Relaxed structures from a DFT study of C on Hf's site in HfO2 (P42/nmc)

They can include metastable forms and reference structures, such as a clean host or a free molecule. Learned potentials proposed many of the starting structures, and made any amorphous part.

A periodic cell (CHf19O40, charge +1, net moment 1 μB), relaxed in HSE06:
60
Lattice="3.5764 7.1528 -5.2019 3.5764 7.1528 5.2019 7.1528 -3.5764 -5.2019" pbc="T T T"
O 9.927 2.831 -8.048
O 9.982 6.011 -7.988
O 8.004 4.375 -7.655
Hf 6.314 4.371 -6.564
Hf 9.963 4.464 -6.423
O 6.28 6.15 -5.599
O 9.894 2.589 -5.441
O 6.28 2.758 -5.37
O 9.732 6.366 -5.429
O 13.327 9.896 -5.41
O 8.183 4.418 -5.05
O 7.967 0.902 -4.993
O 11.824 7.921 -4.997
O 4.697 7.969 -4.775
O 7.878 8.086 -4.753
O 11.177 4.561 -4.709
Hf 4.454 6.095 -3.977
Hf 8.011 6.179 -4.019
Hf 8.066 9.965 -3.979
Hf 8.14 -0.915 -3.923
Hf 8.06 2.685 -3.884
Hf 11.624 9.832 -3.914
Hf 4.517 2.598 -3.846
Hf 11.453 6.312 -3.767
O 6.245 5.871 -3.074
O 2.641 2.572 -3.032
O 6.319 10.279 -3.033
O 9.867 2.598 -2.82
O 6.283 2.816 -2.787
O 9.644 6.588 -2.763
O 9.694 9.636 -2.758
O 7.979 0.952 -2.392
O 4.399 4.408 -2.409
O 8.147 4.466 -2.436
O 11.665 8.14 -2.396
O 8.186 11.768 -2.414
O 4.567 0.929 -2.218
O 7.242 8.017 -1.979
O 4.881 8.053 -2.037
Hf 6.288 11.662 -1.453
Hf 2.678 4.511 -1.369
Hf 6.266 4.591 -1.408
Hf 2.686 0.884 -1.296
Hf 9.775 4.449 -1.27
C 6.057 7.924 -1.28
Hf 6.339 0.953 -1.239
Hf 9.866 8.036 -1.135
O 5.998 6.711 -0.556
O 6.291 9.084 -0.544
O 2.713 2.756 -0.364
O 6.384 2.646 -0.161
O 10.001 6.143 -0.2
O 4.745 4.554 0.173
O 7.888 4.617 0.169
O 7.756 11.457 0.161
O 8.486 7.972 0.45
Hf 4.515 6.321 1.253
Hf 8.208 6.229 1.394
O 6.334 6.5 2.166
O 4.399 8.153 2.99

A periodic cell (CHf19O40), relaxed in HSE06:
60
Lattice="3.5764 7.1528 -5.2019 3.5764 7.1528 5.2019 7.1528 -3.5764 -5.2019" pbc="T T T"
O 9.858 2.84 -8.049
O 7.921 4.467 -7.569
Hf 6.216 4.426 -6.48
Hf 9.648 4.528 -6.549
O 10.04 2.818 -5.472
O 6.102 6.194 -5.467
O 13.544 9.803 -5.541
O 6.35 2.692 -5.445
O 10.058 6.232 -5.417
O 8.007 7.941 -5.059
O 8.111 4.547 -4.98
O 8.244 1.016 -4.903
O 11.732 8.084 -4.897
O 4.462 8.018 -4.652
Hf 4.393 6.065 -4.038
Hf 8.028 9.696 -3.954
Hf 8.062 -0.799 -3.942
Hf 4.541 2.572 -3.853
Hf 8.058 2.765 -3.885
Hf 11.61 9.864 -3.891
Hf 7.894 6.316 -3.75
Hf 11.54 6.395 -3.712
O 6.31 10.178 -3.072
O 2.691 2.525 -3.013
O 9.843 2.593 -2.904
O 6.126 6.018 -2.907
O 9.806 9.798 -2.853
O 6.265 -1.04 -2.847
O 6.282 2.743 -2.85
O 9.74 6.289 -2.793
O 7.995 8.062 -2.536
O 4.565 0.899 -2.364
O 4.347 4.394 -2.427
O 8.155 11.74 -2.438
O 7.966 0.886 -2.342
O 8.06 4.465 -2.301
O 11.623 8.027 -2.316
O 4.692 8.324 -1.84
Hf 6.282 11.653 -1.499
Hf 2.693 0.855 -1.381
Hf 6.149 4.496 -1.378
Hf 9.631 8.076 -1.373
Hf 6.289 0.858 -1.235
Hf 2.667 4.532 -1.2
Hf 9.826 4.516 -1.21
C 5.22 8.663 -0.741
O 5.985 9.654 -0.559
O 2.609 2.638 -0.382
O 10.005 6.343 -0.274
O 6.295 2.672 -0.235
O 6.3 5.981 -0.062
O 7.881 11.389 0.113
O 4.379 4.381 0.169
O 8.196 8.042 0.238
O 8.304 4.453 0.326
O 4.802 8.103 0.364
Hf 4.567 6.112 1.246
Hf 8.002 6.282 1.242
O 6.293 6.416 2.37
O 4.412 8.104 2.933

A periodic cell (CHf19O40, charge -1, net moment 1 μB), relaxed in HSE06:
60
Lattice="3.5764 7.1528 -5.2019 3.5764 7.1528 5.2019 7.1528 -3.5764 -5.2019" pbc="T T T"
O 10.033 2.797 -7.984
O 8.169 4.449 -7.541
Hf 6.404 4.469 -6.578
Hf 9.904 4.539 -6.378
O 9.696 2.703 -5.479
O 6.275 2.771 -5.464
O 6.1 6.157 -5.466
O 9.82 6.401 -5.443
O 13.448 9.828 -5.424
O 11.671 8.127 -4.966
O 7.996 0.965 -4.932
O 4.168 4.292 -4.879
O 8.108 4.575 -4.948
O 7.808 8.041 -4.944
Hf 7.966 -0.866 -3.983
Hf 4.546 6.079 -3.967
Hf 11.584 6.295 -3.992
Hf 8.121 2.77 -3.936
Hf 8.228 9.766 -3.868
Hf 4.55 2.558 -3.838
Hf 8.069 6.359 -3.788
Hf 11.84 9.866 -3.822
O 6.208 -0.855 -2.896
O 6.344 2.627 -2.872
O 6.259 6.04 -2.887
O 6.293 9.705 -2.899
O 9.988 9.97 -2.898
O 9.828 2.559 -2.839
O 9.916 6.098 -2.843
O 8.351 8.062 -2.536
O 8.091 0.777 -2.367
O 11.683 8.085 -2.38
O 4.494 0.961 -2.304
O 4.45 4.312 -2.275
O 8.091 4.403 -2.315
O 8.117 11.576 -2.287
O 4.617 8.484 -2.123
C 5.839 8.961 -1.795
Hf 6.337 0.941 -1.384
Hf 2.697 0.849 -1.285
Hf 6.29 4.525 -1.316
Hf 9.877 4.465 -1.281
Hf 6.299 11.716 -1.324
Hf 2.692 4.494 -1.211
Hf 9.867 8.09 -1.249
O 5.932 9.704 -0.67
O 2.375 2.659 -0.425
O 6.113 2.688 -0.276
O 9.954 6.251 -0.298
O 6.165 6.038 -0.045
O 8.15 4.447 0.251
O 8.26 8.02 0.278
O 4.153 4.4 0.39
O 0.841 0.816 0.458
O 4.154 8.011 0.45
Hf 8.018 6.255 1.228
Hf 4.563 6.236 1.353
O 6.212 9.611 2.097
O 6.37 6.243 2.422
O 4.483 7.77 2.997

A periodic cell (CHf19O40, charge -2), relaxed in HSE06:
60
Lattice="3.5764 7.1528 -5.2019 3.5764 7.1528 5.2019 7.1528 -3.5764 -5.2019" pbc="T T T"
O 10 2.756 -8.029
O 8.192 4.537 -7.519
Hf 6.426 4.449 -6.569
Hf 9.873 4.599 -6.343
O 9.561 2.732 -5.557
O 6.345 2.718 -5.541
O 6.115 6.144 -5.462
O 13.514 9.763 -5.482
O 9.759 6.447 -5.389
O 11.647 8.116 -4.973
O 7.994 0.922 -4.931
O 8.088 4.604 -4.894
O 7.732 8.084 -4.916
O 4.535 7.957 -4.631
Hf 4.515 6.018 -4.022
Hf 11.53 6.316 -3.952
Hf 8.109 -0.872 -3.922
Hf 4.492 2.527 -3.868
Hf 8.094 2.748 -3.932
Hf 8.206 9.829 -3.89
Hf 11.825 9.827 -3.863
Hf 8.011 6.412 -3.788
O 6.374 10.165 -3.107
O 10.011 10.121 -2.995
O 9.854 2.541 -2.915
O 6.271 2.641 -2.933
O 6.229 6.015 -2.888
O 6.295 -0.854 -2.843
O 9.842 6.078 -2.795
O 8.438 8.145 -2.587
O 8.053 0.916 -2.37
O 4.387 4.316 -2.382
O 11.633 8.053 -2.408
O 4.497 0.971 -2.282
O 8.029 4.308 -2.258
O 8.194 11.707 -2.346
O 4.641 8.48 -1.953
Hf 6.329 11.599 -1.46
Hf 6.329 0.963 -1.396
C 5.842 8.567 -1.373
Hf 2.682 0.846 -1.274
Hf 9.808 4.409 -1.285
Hf 6.175 4.54 -1.32
Hf 2.659 4.539 -1.242
Hf 9.866 7.975 -1.2
O 5.854 9.653 -0.574
O 2.366 2.691 -0.501
O 6.105 2.694 -0.325
O 9.97 6.17 -0.252
O 6.27 6.021 -0.001
O 4.266 4.504 0.214
O 7.804 11.368 0.202
O 8.232 4.404 0.29
O 8.309 7.978 0.3
O 4.076 8.001 0.522
Hf 8.089 6.198 1.268
Hf 4.637 6.246 1.396
O 6.174 9.567 2.079
O 6.417 6.316 2.439
O 4.459 7.757 3.054

A periodic cell (CHf19O40, charge -3, net moment 1 μB), relaxed in HSE06:
60
Lattice="3.5764 7.1528 -5.2019 3.5764 7.1528 5.2019 7.1528 -3.5764 -5.2019" pbc="T T T"
O 10.071 2.79 -8.001
O 8.237 4.524 -7.551
Hf 6.459 4.419 -6.576
Hf 9.955 4.574 -6.376
O 6.446 2.662 -5.633
O 9.504 2.729 -5.582
O 6.062 6.119 -5.51
O 9.709 6.408 -5.405
O 13.489 9.662 -5.443
O 7.994 0.854 -4.888
O 8.022 4.594 -4.893
O 7.679 8.025 -4.857
O 11.325 8.232 -4.859
O 4.489 7.91 -4.665
Hf 8.098 2.711 -3.951
Hf 4.538 5.964 -4.043
Hf 11.525 6.368 -3.98
Hf 8.116 -0.963 -3.876
Hf 8.195 9.814 -3.923
Hf 4.462 2.494 -3.838
Hf 8.063 6.36 -3.767
Hf 11.859 9.847 -3.779
O 6.371 10.235 -3.158
O 10.006 10.211 -3.085
O 6.266 2.692 -2.985
O 9.885 2.599 -2.921
O 6.236 6.024 -2.903
O 6.294 -0.787 -2.838
O 9.866 6.073 -2.751
O 8.508 8.167 -2.593
O 4.369 4.32 -2.414
O 11.662 8.075 -2.372
O 8.233 11.749 -2.379
O 8.073 1.043 -2.319
O 8.045 4.335 -2.28
O 4.496 1.059 -2.224
O 4.666 8.53 -2.001
Hf 6.394 11.567 -1.52
Hf 6.349 0.957 -1.365
Hf 6.182 4.52 -1.367
Hf 2.708 0.821 -1.262
Hf 9.83 4.319 -1.295
Hf 2.679 4.517 -1.202
Hf 9.891 7.904 -1.179
C 5.863 8.624 -1.198
O 2.402 2.662 -0.475
O 5.625 9.908 -0.516
O 5.897 2.725 -0.425
O 9.941 6.092 -0.23
O 6.32 5.958 0
O 8.231 4.326 0.245
O 4.232 4.568 0.224
O 7.898 11.306 0.156
O 8.362 7.957 0.336
O 4.027 8.013 0.535
Hf 8.122 6.128 1.215
Hf 4.689 6.276 1.388
O 6.147 9.587 2.096
O 6.483 6.352 2.42
O 4.489 7.733 3.059

A periodic cell (CHf19O40, charge +1, net moment 1 μB), relaxed in HSE06:
60
Lattice="3.5764 7.1528 -5.2019 3.5764 7.1528 5.2019 7.1528 -3.5764 -5.2019" pbc="T T T"
O 9.879 2.863 -8.056
O 7.891 4.463 -7.596
Hf 9.633 4.508 -6.575
Hf 6.199 4.423 -6.482
O 9.98 2.777 -5.461
O 6.144 6.185 -5.47
O 13.531 9.765 -5.508
O 6.347 2.726 -5.406
O 10.013 6.214 -5.424
O 8.105 0.975 -4.964
O 8.113 4.514 -4.998
O 8.01 7.978 -4.979
O 11.704 8.071 -4.931
O 4.503 7.989 -4.7
Hf 4.416 6.047 -4.023
Hf 8.048 9.772 -3.962
Hf 8.052 -0.839 -3.941
Hf 8.075 2.727 -3.888
Hf 11.6 9.84 -3.891
Hf 4.564 2.575 -3.822
Hf 7.897 6.239 -3.848
Hf 11.526 6.409 -3.713
O 6.305 10.129 -3.056
O 2.698 2.555 -3.002
O 6.254 -1.075 -2.868
O 9.858 2.578 -2.877
O 6.159 6.027 -2.913
O 9.687 6.585 -2.856
O 6.317 2.75 -2.823
O 9.806 9.718 -2.831
O 8.154 11.696 -2.474
O 7.974 0.861 -2.36
O 4.391 4.414 -2.424
O 8.124 4.504 -2.355
O 7.977 8.06 -2.417
O 4.549 0.907 -2.315
O 11.693 8.057 -2.339
O 4.677 8.31 -1.842
Hf 6.28 11.614 -1.494
Hf 2.66 0.883 -1.365
Hf 6.225 4.517 -1.371
Hf 6.294 0.869 -1.216
Hf 9.824 4.427 -1.181
Hf 2.709 4.512 -1.239
Hf 9.811 8.065 -1.227
C 5.19 8.651 -0.742
O 5.97 9.626 -0.553
O 2.613 2.663 -0.372
O 10.011 6.26 -0.287
O 6.295 2.686 -0.216
O 6.291 6.031 -0.071
O 7.879 11.384 0.111
O 4.402 4.394 0.156
O 8.233 4.439 0.283
O 8.266 8.033 0.281
O 4.749 8.107 0.356
Hf 4.556 6.117 1.226
Hf 7.975 6.271 1.255
O 6.244 6.459 2.369
O 4.358 8.22 2.919

A periodic cell (CHf19O40, charge -3, net moment 1 μB), relaxed in HSE06:
60
Lattice="3.5764 7.1528 -5.2019 3.5764 7.1528 5.2019 7.1528 -3.5764 -5.2019" pbc="T T T"
O 9.908 2.805 -8.009
O 8.132 4.918 -7.207
Hf 10.01 4.608 -6.521
Hf 6.377 4.468 -6.396
O 9.462 2.865 -5.552
O 6.236 2.658 -5.504
O 6.102 6.322 -5.463
O 13.515 9.678 -5.512
O 9.668 6.332 -5.361
O 4.392 4.288 -5.071
O 11.889 7.781 -5.092
O 7.991 0.988 -4.95
O 7.784 8.254 -5.038
O 7.74 4.594 -4.621
O 4.397 7.972 -4.623
Hf 8.143 -0.838 -3.974
Hf 4.464 2.503 -4
Hf 4.457 6.037 -4.011
Hf 11.716 9.572 -4.03
Hf 7.919 6.542 -3.907
Hf 8.057 2.759 -3.827
Hf 11.353 6.197 -3.787
Hf 8.36 9.886 -3.831
O 6.42 10.276 -3.278
O 9.913 2.521 -2.976
O 6.166 2.678 -2.878
O 6.19 6.03 -2.871
O 10.157 10.18 -2.851
O 6.388 -0.859 -2.819
O 9.591 6.092 -2.726
O 8.288 8.248 -2.556
O 4.247 4.345 -2.476
O 8.031 0.999 -2.367
O 11.6 7.966 -2.447
O 8.251 11.687 -2.422
O 4.528 0.907 -2.33
O 8.009 4.1 -2.013
O 4.82 8.64 -2.014
Hf 6.337 11.556 -1.541
Hf 2.679 0.942 -1.407
Hf 6.071 4.478 -1.429
Hf 6.296 0.905 -1.327
Hf 2.57 4.65 -1.231
Hf 9.787 7.971 -1.209
C 5.931 8.414 -1.225
Hf 9.791 4.417 -1.133
O 6.414 9.539 -0.801
O 2.252 2.737 -0.628
O 6.361 2.713 -0.232
O 10.027 6.217 -0.248
O 4.275 4.498 0.084
O 6.397 5.769 0.061
O 8.318 7.884 0.309
O 4.132 7.995 0.396
O 8.506 4.351 0.604
Hf 4.628 6.222 1.291
Hf 8.062 6.152 1.393
O 6.169 9.467 1.93
O 6.283 6.46 2.389
O 4.364 8.012 2.978

A periodic cell (CHf19O40, charge -4), relaxed in HSE06:
60
Lattice="3.5764 7.1528 -5.2019 3.5764 7.1528 5.2019 7.1528 -3.5764 -5.2019" pbc="T T T"
O 9.851 2.627 -8.088
O 8.191 4.75 -7.316
Hf 10.03 4.445 -6.566
Hf 6.393 4.437 -6.368
O 9.455 2.711 -5.612
O 6.241 2.595 -5.542
O 9.652 6.224 -5.503
O 13.314 9.563 -5.509
O 6.369 6.292 -5.348
O 7.964 8.201 -5.054
O 4.653 4.457 -4.906
O 7.973 0.84 -4.835
O 11.218 7.961 -4.83
O 7.815 4.475 -4.677
Hf 8.085 -1.098 -4.058
Hf 4.467 2.517 -4.058
Hf 11.506 6.076 -3.951
Hf 8.075 6.429 -3.959
Hf 11.707 9.678 -3.958
Hf 8.07 2.644 -3.843
Hf 4.626 6.17 -3.762
Hf 8.257 9.892 -3.822
O 6.307 10.1 -3.171
O 6.38 -0.691 -2.894
O 9.969 2.625 -2.918
O 6.165 2.657 -2.901
O 9.768 5.99 -2.861
O 10.052 10.267 -2.943
O 6.421 6.091 -2.805
O 4.432 8.016 -2.617
O 8.405 8.162 -2.605
O 4.37 0.997 -2.402
O 4.472 4.607 -2.252
O 11.496 8.136 -2.318
O 8.179 11.624 -2.347
O 8.054 1.183 -2.21
O 8.064 4.117 -2.098
Hf 6.346 11.507 -1.511
Hf 6.264 0.943 -1.359
Hf 2.597 4.503 -1.35
Hf 2.69 0.787 -1.273
Hf 9.887 4.263 -1.287
Hf 6.252 4.518 -1.337
Hf 9.828 7.881 -1.192
O 5.268 9.794 -0.819
O 2.352 2.633 -0.57
O 10.101 6.076 -0.362
C 6.366 9.471 -0.29
O 6.23 2.774 -0.248
O 0.896 0.632 0.118
O 6.361 5.939 0.065
O 4.213 4.477 0.25
O 4.152 7.843 0.297
O 8.37 7.826 0.314
O 8.451 4.408 0.462
Hf 4.657 6.178 1.323
Hf 8.057 6.144 1.417
O 6.21 10.26 1.993
O 6.303 6.249 2.527
O 4.582 8.063 2.763

A periodic cell (CHf19O40, charge +4), relaxed in DD-RSH-CAM:
60
Lattice="3.5764 7.1528 -5.2019 3.5764 7.1528 5.2019 7.1528 -3.5764 -5.2019" pbc="T T T"
O 9.893 2.856 -7.997
O 9.86 6.022 -7.895
O 7.882 4.417 -7.605
Hf 9.601 4.403 -6.503
Hf 6.166 4.323 -6.434
Hf 9.853 7.895 -6.294
O 6.04 6.176 -5.595
O 6.189 2.562 -5.359
O 13.344 9.859 -5.411
O 9.874 2.731 -5.32
O 9.945 6.082 -5.281
O 8.114 0.867 -5.01
O 7.97 4.437 -5.014
O 11.611 8.036 -4.926
O 8.088 7.938 -4.793
Hf 4.444 6.108 -4.052
Hf 8.077 9.924 -4.076
Hf 11.599 9.852 -3.951
Hf 8.047 2.645 -3.885
Hf 8.048 -0.856 -3.821
Hf 4.508 2.656 -3.812
Hf 8.027 6.161 -3.775
Hf 11.576 6.329 -3.77
O 6.319 10.176 -3.081
O 2.672 2.383 -3.026
O 6.186 5.95 -2.938
O 9.769 2.493 -2.787
O 6.283 2.828 -2.845
O 9.782 9.609 -2.83
O 9.842 6.363 -2.706
O 4.35 4.342 -2.501
O 8.138 11.68 -2.468
O 4.618 0.839 -2.355
O 7.891 0.851 -2.365
O 8.167 4.447 -2.379
O 11.79 8.008 -2.384
O 7.965 7.825 -1.976
O 4.669 8.29 -1.9
Hf 6.268 4.351 -1.49
Hf 6.221 11.607 -1.464
Hf 2.7 0.856 -1.427
Hf 10.026 8.014 -1.31
Hf 9.818 4.532 -1.151
Hf 2.773 4.56 -1.233
O 7.173 7.459 -0.9
C 5.167 8.598 -0.798
O 5.786 9.666 -0.545
O 2.96 2.693 -0.443
O 6.25 2.625 -0.259
O 9.814 6.301 -0.076
O 4.73 4.673 0.088
O 7.815 11.423 0.101
O 7.855 4.561 0.189
O 7.81 7.924 0.248
O 4.798 7.955 0.256
O 0.909 0.911 0.434
Hf 8.15 6.177 1.44
Hf 4.392 6.214 1.461
O 6.279 6.441 2.149
O 4.354 7.984 2.895

A periodic cell (CHf19O40, charge +3, net moment 1 μB), relaxed in DD-RSH-CAM:
60
Lattice="3.5764 7.1528 -5.2019 3.5764 7.1528 5.2019 7.1528 -3.5764 -5.2019" pbc="T T T"
O 9.895 2.874 -8.017
O 9.825 6.044 -7.969
O 7.862 4.387 -7.641
Hf 9.589 4.464 -6.555
Hf 6.178 4.351 -6.501
O 6.045 6.187 -5.696
O 6.396 2.721 -5.38
O 13.406 9.812 -5.43
O 9.863 2.763 -5.347
O 9.914 6.175 -5.312
O 8.045 4.51 -5.061
O 8.063 0.883 -4.96
O 11.655 8.042 -4.909
O 7.986 8.019 -4.687
Hf 4.422 6.076 -4.098
Hf 8.022 2.721 -3.924
Hf 8.02 6.189 -3.863
Hf 11.551 9.849 -3.899
Hf 8.056 -0.872 -3.834
Hf 4.507 2.617 -3.778
Hf 11.508 6.401 -3.709
O 6.168 5.814 -3.138
O 6.343 10.151 -3.065
O 2.641 2.441 -3.012
O 9.757 2.514 -2.791
O 6.292 2.782 -2.784
O 9.654 9.588 -2.769
O 9.745 6.52 -2.723
O 4.343 4.379 -2.464
O 8.135 11.741 -2.51
O 8.165 4.444 -2.441
O 7.924 0.795 -2.323
O 11.73 8.073 -2.342
O 4.545 0.866 -2.169
O 4.652 8.349 -1.888
O 7.687 7.226 -1.741
Hf 6.253 4.441 -1.503
Hf 6.247 11.587 -1.474
Hf 2.644 0.911 -1.37
Hf 2.73 4.612 -1.274
Hf 9.76 4.439 -1.183
Hf 6.292 0.825 -1.132
Hf 9.917 8.025 -1.117
O 7.051 6.534 -0.87
C 5.169 8.652 -0.786
O 5.963 9.593 -0.567
O 2.896 2.771 -0.428
O 6.259 2.663 -0.214
O 9.948 6.173 -0.154
O 4.746 4.735 0.074
O 7.842 11.373 0.078
O 7.962 4.489 0.199
O 4.716 8.063 0.269
O 1.04 0.88 0.455
O 8.472 8.082 0.462
Hf 4.494 2.848 1.103
Hf 8.137 6.288 1.29
Hf 4.378 6.27 1.429
O 6.28 6.524 2.027
O 4.305 8.048 2.868

A periodic cell (CHf19O40, charge +2), relaxed in DD-RSH-CAM:
60
Lattice="3.5764 7.1528 -5.2019 3.5764 7.1528 5.2019 7.1528 -3.5764 -5.2019" pbc="T T T"
O 9.894 2.855 -8.038
O 9.918 5.991 -8.02
O 7.911 4.386 -7.677
Hf 6.18 4.442 -6.604
Hf 9.612 4.509 -6.456
O 6.095 6.18 -5.582
O 6.312 2.78 -5.492
O 9.798 2.7 -5.384
O 9.716 6.35 -5.382
O 13.358 9.883 -5.447
O 8.014 0.954 -5.086
O 11.831 7.897 -5.093
O 8.04 4.529 -5.017
O 4.682 8.034 -4.67
O 7.78 8.089 -4.731
O 5.207 0.832 -4.581
Hf 4.414 6.081 -4.057
Hf 8.036 -0.787 -3.996
Hf 7.966 2.717 -3.967
Hf 11.58 9.862 -3.963
Hf 4.439 2.605 -3.905
Hf 7.946 6.263 -3.884
Hf 11.478 6.354 -3.813
O 6.14 5.972 -2.977
O 6.24 10.111 -2.983
O 9.707 9.68 -2.896
O 9.761 2.565 -2.826
O 6.226 2.834 -2.843
O 9.727 6.479 -2.815
O 7.907 0.92 -2.487
O 4.333 4.378 -2.486
O 8.084 4.48 -2.454
O 11.678 8.121 -2.473
O 8.061 11.699 -2.51
O 4.475 0.841 -2.187
O 7.807 7.89 -1.928
Hf 6.219 4.469 -1.495
Hf 6.203 11.633 -1.499
Hf 2.663 4.623 -1.363
Hf 2.632 0.925 -1.272
Hf 6.279 0.874 -1.302
Hf 9.724 4.454 -1.303
Hf 9.892 8.057 -1.235
O 4.48 8.12 -1.114
C 7.019 7.932 -0.917
O 2.739 2.823 -0.389
O 6.663 6.821 -0.398
O 6.755 9.062 -0.417
O 6.309 2.607 -0.256
O 10.04 6.153 -0.307
O 4.722 4.665 0.092
O 7.773 11.459 0.075
O 7.922 4.54 0.156
O 4.353 8.118 0.303
Hf 4.42 2.84 1.164
Hf 8.101 6.24 1.344
Hf 4.396 6.284 1.367
O 6.252 6.353 2.207
O 6.177 9.639 2.182
O 4.342 8.015 2.871

A periodic cell (CHf19O40, charge +1, net moment 1 μB), relaxed in DD-RSH-CAM:
60
Lattice="3.5764 7.1528 -5.2019 3.5764 7.1528 5.2019 7.1528 -3.5764 -5.2019" pbc="T T T"
O 9.924 2.822 -8.053
O 9.986 6.012 -7.988
O 8.004 4.377 -7.654
Hf 6.315 4.372 -6.565
Hf 9.957 4.464 -6.418
O 6.288 6.153 -5.602
O 9.893 2.588 -5.447
O 6.286 2.757 -5.376
O 9.73 6.367 -5.432
O 13.329 9.898 -5.416
O 7.97 0.903 -4.988
O 8.184 4.419 -5.047
O 11.814 7.926 -4.992
O 4.699 7.969 -4.77
O 11.158 4.559 -4.699
O 7.879 8.088 -4.747
Hf 4.456 6.095 -3.977
Hf 8.015 6.178 -4.022
Hf 8.067 9.969 -3.981
Hf 8.143 -0.913 -3.924
Hf 8.061 2.688 -3.883
Hf 11.625 9.834 -3.915
Hf 4.52 2.598 -3.848
Hf 11.457 6.311 -3.766
O 6.247 5.861 -3.081
O 2.644 2.573 -3.034
O 6.319 10.284 -3.038
O 9.869 2.599 -2.825
O 6.283 2.817 -2.792
O 9.648 6.585 -2.763
O 9.697 9.643 -2.761
O 7.982 0.959 -2.388
O 4.401 4.408 -2.409
O 8.148 4.464 -2.432
O 11.669 8.136 -2.391
O 8.187 11.767 -2.415
O 4.568 0.931 -2.216
O 4.87 8.043 -2.026
O 7.21 8.011 -1.969
Hf 6.292 11.672 -1.46
Hf 2.682 4.51 -1.371
Hf 6.264 4.587 -1.415
Hf 2.688 0.886 -1.296
Hf 9.777 4.453 -1.271
C 6.035 7.916 -1.272
Hf 6.342 0.955 -1.239
Hf 9.883 8.035 -1.13
O 5.98 6.711 -0.557
O 6.274 9.065 -0.54
O 2.714 2.756 -0.366
O 6.383 2.648 -0.165
O 10.006 6.143 -0.201
O 4.744 4.554 0.171
O 7.895 4.62 0.17
O 7.76 11.458 0.16
O 8.497 7.973 0.453
Hf 4.515 6.321 1.249
Hf 8.213 6.231 1.397
O 6.336 6.5 2.16
O 4.403 8.154 2.994

A periodic cell (CHf19O40), relaxed in DD-RSH-CAM:
60
Lattice="3.5764 7.1528 -5.2019 3.5764 7.1528 5.2019 7.1528 -3.5764 -5.2019" pbc="T T T"
O 9.858 2.837 -8.05
O 7.925 4.469 -7.564
Hf 6.215 4.432 -6.481
Hf 9.648 4.528 -6.546
O 6.348 2.693 -5.454
O 10.037 2.813 -5.48
O 6.093 6.201 -5.478
O 13.546 9.797 -5.544
O 10.044 6.237 -5.415
O 8.001 7.946 -5.057
O 8.115 4.543 -4.978
O 8.242 1.012 -4.903
O 11.717 8.083 -4.89
O 4.452 8.02 -4.646
Hf 4.396 6.07 -4.038
Hf 8.058 -0.797 -3.944
Hf 4.543 2.576 -3.856
Hf 8.063 2.761 -3.883
Hf 8.024 9.697 -3.948
Hf 11.614 9.866 -3.891
Hf 7.907 6.316 -3.757
Hf 11.546 6.397 -3.705
O 6.301 10.178 -3.068
O 2.694 2.526 -3.015
O 9.849 2.584 -2.909
O 6.285 2.75 -2.86
O 6.135 6 -2.921
O 9.812 9.807 -2.858
O 6.264 -1.038 -2.845
O 9.749 6.287 -2.795
O 8.018 8.061 -2.541
O 4.561 0.905 -2.364
O 4.346 4.398 -2.419
O 8.151 11.739 -2.441
O 7.971 0.892 -2.335
O 8.065 4.463 -2.297
O 11.627 8.024 -2.313
O 4.68 8.331 -1.813
Hf 6.286 11.654 -1.504
Hf 2.699 0.855 -1.388
Hf 6.153 4.489 -1.383
Hf 9.646 8.074 -1.371
Hf 6.284 0.863 -1.238
Hf 2.668 4.523 -1.197
Hf 9.83 4.51 -1.211
C 5.202 8.67 -0.733
O 5.96 9.65 -0.557
O 2.604 2.633 -0.384
O 10.001 6.335 -0.276
O 6.29 2.674 -0.238
O 6.298 5.974 -0.062
O 7.875 11.394 0.118
O 4.373 4.379 0.174
O 8.213 8.04 0.243
O 8.309 4.45 0.324
O 4.792 8.115 0.364
Hf 4.57 6.108 1.242
Hf 8.007 6.278 1.238
O 6.294 6.419 2.361
O 4.417 8.11 2.941

A periodic cell (CHf19O40, charge -1, net moment 1 μB), relaxed in DD-RSH-CAM:
60
Lattice="3.5764 7.1528 -5.2019 3.5764 7.1528 5.2019 7.1528 -3.5764 -5.2019" pbc="T T T"
O 10.035 2.796 -7.991
O 8.172 4.45 -7.536
Hf 6.401 4.471 -6.578
Hf 9.901 4.536 -6.378
O 9.696 2.702 -5.484
O 6.284 2.771 -5.47
O 6.095 6.157 -5.471
O 9.826 6.399 -5.447
O 13.451 9.826 -5.43
O 11.674 8.125 -4.959
O 8.001 0.959 -4.925
O 4.168 4.291 -4.877
O 8.118 4.574 -4.945
O 7.805 8.036 -4.936
Hf 7.961 -0.868 -3.982
Hf 4.545 6.082 -3.972
Hf 11.583 6.286 -3.994
Hf 8.121 2.765 -3.937
Hf 8.217 9.762 -3.865
Hf 4.553 2.561 -3.831
Hf 8.075 6.354 -3.783
Hf 11.839 9.866 -3.82
O 6.207 -0.846 -2.901
O 6.347 2.632 -2.875
O 6.261 6.023 -2.898
O 6.28 9.715 -2.896
O 9.984 9.984 -2.909
O 9.83 2.563 -2.842
O 9.922 6.096 -2.846
O 8.365 8.062 -2.536
O 8.086 0.792 -2.363
O 11.685 8.095 -2.373
O 4.491 0.97 -2.296
O 4.445 4.31 -2.266
O 8.095 4.409 -2.312
O 8.116 11.584 -2.283
O 4.611 8.509 -2.123
C 5.822 8.981 -1.797
Hf 6.33 0.942 -1.384
Hf 2.699 0.838 -1.282
Hf 6.289 4.514 -1.319
Hf 9.882 4.461 -1.284
Hf 6.297 11.718 -1.329
Hf 2.689 4.488 -1.206
Hf 9.876 8.09 -1.246
O 5.914 9.719 -0.685
O 2.377 2.65 -0.424
O 6.105 2.686 -0.275
O 9.956 6.248 -0.302
O 6.166 6.02 -0.041
O 8.162 4.441 0.253
O 8.275 8.023 0.288
O 4.146 4.395 0.398
O 4.152 8.003 0.448
O 0.841 0.82 0.459
Hf 8.019 6.25 1.225
Hf 4.561 6.228 1.354
O 6.213 9.612 2.09
O 6.37 6.243 2.416
O 4.49 7.767 2.999
